Relaxed structures: SiGe

One point defect at a time was put into SiGe: Ge-on-Si antisite; Si-on-Ge antisite; Cu interstitial. The perfect cell has 36 atoms. Its lattice was held, and the atoms relaxed.

A neutral Ge-on-Si antisite in SiGe (P-3m1), 36-atom cell, relaxed in PBE (GPAW):
{"group": "R3m", "cell": {"a": 11.852, "c": 19.581}, "sites": [["Ge", "3a", 0, 0, 0.0752], ["Ge", "3a", 0, 0, 0.202], ["Ge", "3a", 0, 0, 0.5328], ["Ge", "3a", 0, 0, 0.8664], ["Ge", "9b", 0.2218, 0.4437, 0.9121], ["Ge", "9b", 0.2219, 0.4438, 0.5778], ["Ge", "9b", 0.2222, 0.1111, 0.5782], ["Ge", "18c", 0.0001, 0.3332, 0.1993], ["Si", "3a", 0, 0, 0.4081], ["Si", "3a", 0, 0, 0.7416], ["Si", "9b", 0.2204, 0.4407, 0.7022], ["Si", "9b", 0.222, 0.444, 0.0365], ["Si", "9b", 0.2222, 0.4444, 0.3697], ["Si", "18c", 0.0006, 0.3336, 0.4081]]}

A neutral Si-on-Ge antisite in SiGe (P-3m1), 36-atom cell, relaxed in PBE (GPAW):
{"group": "R3m", "cell": {"a": 11.852, "c": 19.581}, "sites": [["Ge", "3a", 0, 0, 0.4671], ["Ge", "3a", 0, 0, 0.8005], ["Ge", "9b", 0.1093, 0.2186, 0.0893], ["Ge", "9b", 0.111, 0.222, 0.4215], ["Ge", "9b", 0.1111, 0.2221, 0.7551], ["Ge", "18c", 0.0005, 0.3337, 0.8005], ["Si", "3a", 0, 0, 0.1336], ["Si", "3a", 0, 0, 0.2561], ["Si", "3a", 0, 0, 0.5918], ["Si", "3a", 0, 0, 0.9251], ["Si", "9b", 0.1109, 0.2218, 0.9642], ["Si", "9b", 0.1109, 0.2218, 0.2965], ["Si", "9b", 0.1111, 0.2221, 0.6304], ["Si", "18c", 0.0002, 0.3335, 0.592]]}

A neutral Cu interstitial in SiGe (P-3m1), 36-atom cell, relaxed in PBE (GPAW):
{"group": "R3m", "cell": {"a": 11.852, "c": 19.581}, "sites": [["Cu", "3a", 0, 0, 0.1691], ["Ge", "9b", 0.1109, 0.2218, 0.3579], ["Ge", "9b", 0.111, 0.2221, 0.0247], ["Ge", "9b", 0.1111, 0.2222, 0.691], ["Ge", "9b", 0.2218, 0.1109, 0.9798], ["Ge", "9b", 0.2221, 0.1111, 0.3131], ["Ge", "9b", 0.2222, 0.1111, 0.6468], ["Si", "9b", 0.1043, 0.5521, 0.8154], ["Si", "9b", 0.1088, 0.2176, 0.8151], ["Si", "9b", 0.111, 0.222, 0.4827], ["Si", "9b", 0.2177, 0.1088, 0.5226], ["Si", "9b", 0.2188, 0.4376, 0.8557], ["Si", "9b", 0.222, 0.111, 0.855]]}
